Relaxed structures: MnCrF5

In MnCrF5, one Mn atom in 4 was replaced by Al or Ga. All runs used one cell of 28 atoms, in which the atoms and the lattice relaxed.

Al substituting for Mn in MnCrF5 (C2/c), 1 in 4, spin-polarized, relaxed in r2SCAN (doubtful: the result may have an error that comes from the set-up or the analysis):
28
Lattice="-0.0916 -6.2894 0.1738 -0.9482 3.3146 -6.7909 8.5204 0.1266 -0.1512" pbc="T T T"
Cr -0.842 3.218 -6.784
Cr 3.2 0.368 -6.72
F 7.45 1.477 -6.572
F 3.066 -1.572 -6.425
F 4.948 0.229 -6.01
F 0.941 -3.166 -5.757
Al 2.61 -2.886 -5.347
Mn 6.729 -0.073 -5.178
F 6.732 -2.434 -5.069
F 2.443 0.863 -4.964
F 4.07 -3.279 -4.466
F 0.026 -0.302 -4.246
F 2.168 -1.803 -3.989
F 6.198 1.442 -3.701
Cr 5.754 -2.937 -3.425
F 5.438 -1.04 -3.369
Cr 1.661 0.047 -3.381
F 1.014 -4.51 -2.743
F 7.318 -2.646 -2.41
F 3.28 0.352 -2.432
Mn 5.209 0.516 -1.984
F 0.908 -0.756 -1.758
F 4.853 -3.486 -1.698
Mn 0.603 -2.983 -1.456
F 6.879 0.163 -0.972
F 2.447 -2.9 -0.713
F 4.249 -0.99 -0.092
F 0.154 -4.49 -0.032

Al substituting for Mn in MnCrF5 (C2/c), 1 in 4, spin-polarized, relaxed in PBEsol (doubtful: the result may have an error that comes from the set-up or the analysis):
28
Lattice="-0.0876 -6.2687 0.1685 -0.9523 3.2988 -6.7836 8.4954 0.1211 -0.1448" pbc="T T T"
Cr 3.187 0.352 -6.705
F 7.395 1.463 -6.585
F 3.029 -1.584 -6.423
F 4.928 0.187 -5.972
F 0.908 -3.177 -5.777
Al 2.582 -2.913 -5.333
Mn 6.703 -0.081 -5.171
F 6.706 -2.423 -5.07
F 2.423 0.918 -4.964
F 4.062 -3.251 -4.445
F -0.002 -0.243 -4.24
F 2.111 -1.808 -3.993
F 6.161 1.42 -3.703
Cr 5.75 -2.944 -3.415
Cr 1.653 0.057 -3.383
F 5.47 -1.052 -3.325
F 1.055 -4.475 -2.709
F 3.294 0.32 -2.455
F 7.337 -2.693 -2.426
Mn 5.189 0.504 -1.972
F 0.888 -0.751 -1.75
F 4.867 -3.501 -1.69
Mn 0.616 -2.969 -1.451
F 6.855 0.177 -0.976
F 2.44 -2.883 -0.722
F 4.259 -0.998 -0.095
F 0.155 -4.467 -0.032
Cr 0.093 -0.092 -0.003

Al substituting for Mn in MnCrF5 (C2/c), 1 in 4, spin-polarized, relaxed in HSE06 (doubtful: the result may have an error that comes from the set-up or the analysis):
28
Lattice="-0.0608 -6.361 0.1661 -0.9258 3.3469 -6.8402 8.6195 0.0829 -0.2162" pbc="T T T"
F 3.394 2.29 -6.902
Cr 3.299 0.355 -6.792
Cr -0.813 3.261 -6.825
F 7.583 1.423 -6.745
F 3.208 -1.595 -6.556
F 5.015 0.227 -6.064
F 1.095 -3.23 -5.828
Al 2.732 -2.886 -5.451
Mn 6.897 -0.07 -5.379
F 2.536 0.751 -5.086
F 6.667 -2.379 -5.005
F 4.132 -3.304 -4.483
F 0.074 -0.271 -4.302
F 2.275 -1.773 -4.144
F 6.198 1.473 -3.802
Cr 5.825 -2.983 -3.451
Cr 1.721 0.002 -3.451
F 5.428 -1.174 -3.232
F 1.111 -4.641 -2.76
F 7.4 -2.808 -2.499
F 3.341 0.334 -2.526
Mn 5.287 0.506 -2.061
F 1.03 -0.935 -1.958
F 4.95 -3.507 -1.723
Mn 0.652 -3.057 -1.48
F 6.903 0.183 -1.007
F 2.56 -2.99 -0.745
F 0.172 -4.506 0.001

Ga substituting for Mn in MnCrF5 (C2/c), 1 in 4, spin-polarized, relaxed in r2SCAN (doubtful: the result may have an error that comes from the set-up or the analysis):
28
Lattice="-0.0615 -6.2203 0.0968 -1.0148 3.2022 -6.7608 8.5817 0.084 -0.0949" pbc="T T T"
Cr 3.189 0.256 -6.71
Cr -0.966 3.132 -6.747
F 7.366 1.356 -6.521
F 2.935 -1.656 -6.375
F 4.904 0.063 -5.914
F 0.785 -3.239 -5.806
Ga 2.529 -3.116 -5.239
Mn 6.721 -0.158 -5.105
F 6.756 -2.475 -5.031
F 2.412 1.033 -4.97
F 4.168 -3.309 -4.42
F -0.004 -0.262 -4.274
F 2.072 -1.872 -3.869
F 6.225 1.319 -3.621
Cr 5.83 -3.013 -3.38
Cr 1.626 0.053 -3.376
F 5.49 -1.137 -3.252
F 1.061 -4.411 -2.815
F 3.275 0.316 -2.474
F 7.406 -2.722 -2.393
Mn 5.164 0.387 -1.841
F 4.937 -3.568 -1.707
F 0.837 -0.692 -1.721
Mn 0.653 -2.916 -1.497
F 6.912 0.18 -0.898
F 2.505 -2.809 -0.758
F 4.396 -0.996 -0.181
F 0.188 -4.41 -0.081

Ga substituting for Mn in MnCrF5 (C2/c), 1 in 4, spin-polarized, relaxed in PBEsol (doubtful: the result may have an error that comes from the set-up or the analysis):
28
Lattice="-0.0583 -6.224 0.1054 -1.0158 3.214 -6.7551 8.5522 0.0801 -0.091" pbc="T T T"
Cr 3.179 0.259 -6.695
Cr -0.983 3.149 -6.747
F 7.313 1.365 -6.529
F 2.928 -1.652 -6.392
F 4.889 0.054 -5.89
F 0.761 -3.252 -5.793
Ga 2.51 -3.104 -5.224
Mn 6.695 -0.142 -5.099
F 6.715 -2.45 -5.023
F 2.402 0.998 -4.978
F 4.142 -3.294 -4.379
F -0.037 -0.207 -4.249
F 2.029 -1.85 -3.863
F 6.177 1.324 -3.628
Cr 5.819 -3.009 -3.362
Cr 1.616 0.062 -3.367
F 5.512 -1.134 -3.214
F 1.114 -4.39 -2.783
F 3.283 0.293 -2.478
F 7.422 -2.76 -2.399
Mn 5.142 0.388 -1.841
F 4.939 -3.575 -1.68
F 0.826 -0.699 -1.711
Mn 0.662 -2.918 -1.483
F 6.868 0.199 -0.909
F 2.496 -2.819 -0.755
F 4.394 -1.021 -0.18
F 0.187 -4.407 -0.072

Ga substituting for Mn in MnCrF5 (C2/c), 1 in 4, spin-polarized, relaxed in HSE06 (doubtful: the result may have an error that comes from the set-up or the analysis):
28
Lattice="-0.0204 -6.2919 0.038 -1.031 3.1814 -6.801 8.614 0.0269 -0.1064" pbc="T T T"
Cr 3.212 0.168 -6.78
Cr -0.978 3.114 -6.796
F 2.899 -1.794 -6.558
F 7.386 1.292 -6.627
F 4.963 -0.146 -5.998
F 0.762 -3.298 -5.924
Ga 2.552 -3.174 -5.345
F 6.812 -2.661 -5.165
Mn 6.75 -0.254 -5.167
F 2.326 1.218 -4.809
F 4.21 -3.239 -4.481
F -0.018 -0.168 -4.246
F 2.02 -1.85 -4.033
F 6.184 1.258 -3.794
Cr 5.899 -3.173 -3.5
Cr 1.621 0.065 -3.374
F 5.664 -1.293 -3.244
F 1.129 -4.586 -2.651
F 7.511 -2.984 -2.583
F 3.298 0.126 -2.548
F 5.053 -3.805 -1.945
Mn 5.177 0.288 -1.842
F 0.826 -0.691 -1.719
Mn 0.674 -2.974 -1.491
F 7 0.11 -0.938
F 2.519 -2.771 -0.814
F 0.208 -4.48 -0.059
F 4.454 -1.006 -0.092
